Relaxed structures: ErTlS2

In ErTlS2, every Er atom was replaced by Sc or La. Each began in the structure of ErTlS2, and the atoms and the lattice relaxed within its symmetry.

ErTlS2 (R-3m), spin-polarized, relaxed in PBEsol (our DFT code):
{"group": "R-3m", "cell": {"a": 3.955, "c": 21.716}, "sites": [["Er", "3b", 0, 0, 0.5], ["S", "6c", 0, 0, 0.2336], ["Tl", "3a", 0, 0, 0]]}

ErTlS2 (R-3m), spin-polarized, relaxed in r2SCAN (VASP):
{"group": "R-3m", "cell": {"a": 3.991, "c": 22.377}, "sites": [["Er", "3b", 0, 0, 0.5], ["S", "6c", 0, 0, 0.232], ["Tl", "3a", 0, 0, 0]]}

ErTlS2 (R-3m), spin-polarized, relaxed in HISS (our DFT code):
{"group": "R-3m", "cell": {"a": 3.985, "c": 22.479}, "sites": [["Er", "3b", 0, 0, 0.5], ["S", "6c", 0, 0, 0.2322], ["Tl", "3a", 0, 0, 0]]}

ErTlS2 (R-3m), spin-polarized, relaxed in HSE06 (our DFT code):
{"group": "R-3m", "cell": {"a": 3.992, "c": 22.561}, "sites": [["Er", "3b", 0, 0, 0.5], ["S", "6c", 0, 0, 0.2321], ["Tl", "3a", 0, 0, 0]]}

ScTlS2 (R-3m), relaxed in HISS (our DFT code):
{"group": "R-3m", "cell": {"a": 3.791, "c": 22.364}, "sites": [["S", "6c", 0, 0, 0.2292], ["Sc", "3b", 0, 0, 0.5], ["Tl", "3a", 0, 0, 0]]}

ScTlS2 (R-3m), relaxed in HSE06 (our DFT code):
{"group": "R-3m", "cell": {"a": 3.797, "c": 22.42}, "sites": [["S", "6c", 0, 0, 0.2292], ["Sc", "3b", 0, 0, 0.5], ["Tl", "3a", 0, 0, 0]]}

LaTlS2 (R-3m), relaxed in PBEsol (our DFT code):
{"group": "R-3m", "cell": {"a": 4.223, "c": 21.783}, "sites": [["La", "3b", 0, 0, 0.5], ["S", "6c", 0, 0, 0.2361], ["Tl", "3a", 0, 0, 0]]}

LaTlS2 (R-3m), relaxed in HISS (our DFT code):
{"group": "R-3m", "cell": {"a": 4.27, "c": 22.255}, "sites": [["La", "3b", 0, 0, 0.5], ["S", "6c", 0, 0, 0.2353], ["Tl", "3a", 0, 0, 0]]}

LaTlS2 (R-3m), relaxed in HSE06 (our DFT code):
{"group": "R-3m", "cell": {"a": 4.274, "c": 22.345}, "sites": [["La", "3b", 0, 0, 0.5], ["S", "6c", 0, 0, 0.2349], ["Tl", "3a", 0, 0, 0]]}

LaTlS2 (R-3m), held on the lattice of ErTlS2, relaxed in PBEsol (our DFT code):
{"group": "R-3m", "cell": {"a": 3.955, "c": 21.716}, "sites": [["La", "3b", 0, 0, 0.5], ["S", "6c", 0, 0, 0.2405], ["Tl", "3a", 0, 0, 0]]}

LaTlS2 (R-3m), held on the lattice of ErTlS2, relaxed in r2SCAN (VASP):
{"group": "R-3m", "cell": {"a": 3.991, "c": 22.376}, "sites": [["La", "3b", 0, 0, 0.5], ["S", "6c", 0, 0, 0.2394], ["Tl", "3a", 0, 0, 0]]}

LaTlS2 (R-3m), held on the lattice of ErTlS2, relaxed in HISS (our DFT code):
{"group": "R-3m", "cell": {"a": 3.986, "c": 22.474}, "sites": [["La", "3b", 0, 0, 0.5], ["S", "6c", 0, 0, 0.2391], ["Tl", "3a", 0, 0, 0]]}

LaTlS2 (R-3m), held on the lattice of ErTlS2, relaxed in HSE06 (our DFT code):
{"group": "R-3m", "cell": {"a": 3.992, "c": 22.561}, "sites": [["La", "3b", 0, 0, 0.5], ["S", "6c", 0, 0, 0.2388], ["Tl", "3a", 0, 0, 0]]}
